Relaxed structures: VSSe

Biaxial strain was applied to VSSe in the (0001) plane. Positive strain is tensile. The atoms and the rest of the lattice relaxed, so that the only stress is the imposed one.

VSSe (P3m1), -2% biaxial strain in the (0001) plane, spin-polarized, relaxed in PBE+D3(BJ) (VASP):
{"group": "P3m1", "cell": {"a": 3.147, "c": 24.203}, "sites": [["S", "1a", 0, 0, 0.3186], ["S", "1a", 0, 0, 0.4407], ["S", "1a", 0, 0, 0.8072], ["S", "1c", "2/3", "1/3", 0.5577], ["Se", "1a", 0, 0, 0.9357], ["Se", "1c", "2/3", "1/3", 0.0625], ["Se", "1c", "2/3", "1/3", 0.1981], ["Se", "1c", "2/3", "1/3", 0.6862], ["V", "1a", 0, 0, 0.1305], ["V", "1a", 0, 0, 0.6168], ["V", "1c", "2/3", "1/3", 0.3797], ["V", "1c", "2/3", "1/3", 0.8663]]}

VSSe (P3m1), -1% biaxial strain in the (0001) plane, spin-polarized, relaxed in PBE+D3(BJ) (VASP):
{"group": "P3m1", "cell": {"a": 3.179, "c": 24.093}, "sites": [["S", "1a", 0, 0, 0.3185], ["S", "1a", 0, 0, 0.4405], ["S", "1a", 0, 0, 0.8075], ["S", "1c", "2/3", "1/3", 0.558], ["Se", "1a", 0, 0, 0.9358], ["Se", "1c", "2/3", "1/3", 0.0625], ["Se", "1c", "2/3", "1/3", 0.1978], ["Se", "1c", "2/3", "1/3", 0.6862], ["V", "1a", 0, 0, 0.1302], ["V", "1a", 0, 0, 0.6169], ["V", "1c", "2/3", "1/3", 0.3795], ["V", "1c", "2/3", "1/3", 0.8665]]}

VSSe (P3m1), +1% biaxial strain in the (0001) plane, spin-polarized, relaxed in PBE+D3(BJ) (VASP):
{"group": "P3m1", "cell": {"a": 3.244, "c": 23.737}, "sites": [["S", "1a", 0, 0, 0.3179], ["S", "1a", 0, 0, 0.4401], ["S", "1a", 0, 0, 0.8084], ["S", "1c", "2/3", "1/3", 0.5583], ["Se", "1a", 0, 0, 0.9368], ["Se", "1c", "2/3", "1/3", 0.0617], ["Se", "1c", "2/3", "1/3", 0.197], ["Se", "1c", "2/3", "1/3", 0.6867], ["V", "1a", 0, 0, 0.1294], ["V", "1a", 0, 0, 0.6173], ["V", "1c", "2/3", "1/3", 0.379], ["V", "1c", "2/3", "1/3", 0.8675]]}

VSSe (P3m1), +2% biaxial strain in the (0001) plane, spin-polarized, relaxed in PBE+D3(BJ) (VASP):
{"group": "P3m1", "cell": {"a": 3.276, "c": 23.611}, "sites": [["S", "1a", 0, 0, 0.3178], ["S", "1a", 0, 0, 0.4399], ["S", "1a", 0, 0, 0.8087], ["S", "1c", "2/3", "1/3", 0.5584], ["Se", "1a", 0, 0, 0.9369], ["Se", "1c", "2/3", "1/3", 0.0616], ["Se", "1c", "2/3", "1/3", 0.1968], ["Se", "1c", "2/3", "1/3", 0.6868], ["V", "1a", 0, 0, 0.1292], ["V", "1a", 0, 0, 0.6173], ["V", "1c", "2/3", "1/3", 0.3789], ["V", "1c", "2/3", "1/3", 0.8677]]}

VSSe (P3m1), +2% biaxial strain in the (0001) plane, other dimensions held, spin-polarized, relaxed in PBE+D3(BJ) (VASP):
{"group": "P3m1", "cell": {"a": 3.276, "c": 23.917}, "sites": [["S", "1a", 0, 0, 0.3185], ["S", "1a", 0, 0, 0.4394], ["S", "1a", 0, 0, 0.809], ["S", "1c", "2/3", "1/3", 0.559], ["Se", "1a", 0, 0, 0.936], ["Se", "1c", "2/3", "1/3", 0.0626], ["Se", "1c", "2/3", "1/3", 0.1963], ["Se", "1c", "2/3", "1/3", 0.686], ["V", "1a", 0, 0, 0.1295], ["V", "1a", 0, 0, 0.6172], ["V", "1c", "2/3", "1/3", 0.379], ["V", "1c", "2/3", "1/3", 0.8674]]}
